Relaxed structures: K3Au3Sb2

In K3Au3Sb2, one Sb atom in 8 was replaced by Ge or Se. All runs used one cell of 32 atoms, in which the atoms and the lattice relaxed.

Ge substituting for Sb in K3Au3Sb2 (R-3m), 1 in 8, relaxed in PBE (GPAW):
{"group": "R3m", "cell": {"a": 12.792, "c": 21.631}, "sites": [["Au", "9b", 0.0827, 0.1654, 0.6676], ["Au", "9b", 0.1874, 0.0937, 0.3213], ["Au", "18c", 0.0853, 0.4144, 0.6674], ["Ge", "3a", 0, 0, 0.2577], ["K", "3a", 0, 0, 0.0905], ["K", "3a", 0, 0, 0.5142], ["K", "3a", 0, 0, 0.9226], ["K", "9b", 0.0055, 0.5027, 0.4993], ["K", "9b", 0.0066, 0.5033, 0.9173], ["K", "9b", 0.0077, 0.5039, 0.0794], ["Sb", "3a", 0, 0, 0.759], ["Sb", "9b", 0.0038, 0.5019, 0.2419], ["Sb", "9b", 0.0053, 0.5027, 0.7572]]}

Se substituting for Sb in K3Au3Sb2 (R-3m), 1 in 8, relaxed in PBE (GPAW):
{"group": "R3m", "cell": {"a": 12.757, "c": 21.586}, "sites": [["Au", "9b", 0.0839, 0.1678, 0.6669], ["Au", "9b", 0.1527, 0.0763, 0.3428], ["Au", "18c", 0.0031, 0.252, 0.9966], ["K", "3a", 0, 0, 0.0844], ["K", "3a", 0, 0, 0.5064], ["K", "3a", 0, 0, 0.9201], ["K", "9b", 0.0099, 0.505, 0.9187], ["K", "9b", 0.0115, 0.5057, 0.4962], ["K", "9b", 0.1682, 0.3365, 0.4141], ["Sb", "3a", 0, 0, 0.7575], ["Sb", "9b", 0.0007, 0.5004, 0.7558], ["Sb", "9b", 0.0019, 0.5009, 0.2412], ["Se", "3a", 0, 0, 0.2447]]}
